Relaxed structures: CeTi2Ga2Sb

Hydrostatic pressure was applied to CeTi2Ga2Sb. The atoms and the lattice relaxed at each pressure.

CeTi2Ga2Sb (P4mm), spin-polarized, unstable to distortion according to a learned potential, relaxed in PBE (VASP):
{"group": "P4mm", "cell": {"a": 4.091, "c": 7.756}, "sites": [["Ce", "1b", 0.5, 0.5, 0.6407], ["Ga", "1a", 0, 0, 0.787], ["Ga", "1b", 0.5, 0.5, 0.2492], ["Sb", "1a", 0, 0, 0.3079], ["Ti", "2c", 0, 0.5, 0.0076]]}

CeTi2Ga2Sb (P4mm), at 0.5 GPa, spin-polarized, relaxed in PBE (VASP):
{"group": "P4mm", "cell": {"a": 4.081, "c": 7.732}, "sites": [["Ce", "1b", 0.5, 0.5, 0.6402], ["Ga", "1a", 0, 0, 0.7863], ["Ga", "1b", 0.5, 0.5, 0.2494], ["Sb", "1a", 0, 0, 0.3092], ["Ti", "2c", 0, 0.5, 0.0075]]}

CeTi2Ga2Sb (P4mm), at 1 GPa, spin-polarized, relaxed in PBE (VASP):
{"group": "P4mm", "cell": {"a": 4.072, "c": 7.708}, "sites": [["Ce", "1b", 0.5, 0.5, 0.6396], ["Ga", "1a", 0, 0, 0.7856], ["Ga", "1b", 0.5, 0.5, 0.2495], ["Sb", "1a", 0, 0, 0.3104], ["Ti", "2c", 0, 0.5, 0.0075]]}

CeTi2Ga2Sb (P4mm), at 2 GPa, spin-polarized, relaxed in PBE (VASP):
{"group": "P4mm", "cell": {"a": 4.054, "c": 7.664}, "sites": [["Ce", "1b", 0.5, 0.5, 0.6386], ["Ga", "1a", 0, 0, 0.7842], ["Ga", "1b", 0.5, 0.5, 0.2497], ["Sb", "1a", 0, 0, 0.3127], ["Ti", "2c", 0, 0.5, 0.0074]]}
